Computed properties of Mn3Co2O5 (R-3m)

The starting structure is that of MnO (Fm-3m), with 2/5 of the Mn replaced by Co in one ordered arrangement.

Structure relaxed by PBE in the program VASP. Relaxed separately: the machine-learned potential CHGNet 0.3.0.

Computing times, on virtual CPUs of a shared server
Method | k-points | One run
PBE (VASP) | 12×12×12 | 4 min on 16 CPUs
CHGNet 0.3.0 | n/a | under 1 s on 1 CPU
One run is the wall time to compute the 10-atom cell from scratch, at fixed geometry with those k-points, plus any analysis of its bands, orbitals and charges, which differs between methods.

PBE often misses the gap of magnetic compounds like this one. The formation energy's elemental references include antiferromagnetic fcc Mn. The density of states is a broadened average over interpolated bands, and can be 20% or more from the value at the Fermi level itself. The spins were started parallel, and another order may lie lower.

data_Mn3Co2O5
_symmetry_space_group_name_H-M 'R-3m'
_symmetry_Int_Tables_number 166
_cell_length_a 3.116
_cell_length_b 3.116
_cell_length_c 36.126
_cell_angle_alpha 90
_cell_angle_beta 90
_cell_angle_gamma 120
loop_
_atom_site_label
_atom_site_fract_x
_atom_site_fract_y
_atom_site_fract_z
O1 0 0 0.1994
O2 0 0 0.401
O3 0 0 0
Mn1 0 0 0.5
Mn2 0 0 0.2971
Co1 0 0 0.1009

At 0 K, CHGNet 0.3.0 finds no imaginary vibration in a supercell of 40 atoms.

Property | PBE | CHGNet 0.3.0
Formation energy (eV/atom) | −1.008 | n/a
Spin moment per atom (μB) | 1.84 | n/a
Volume per atom (Å³) | 10.13 | 10.72
Bulk modulus (GPa) | n/a | 118
Density of states at E_F (states/eV per atom) | 0.93 | n/a

It has no band gap in PBE, and the states at the Fermi level are mainly Co d.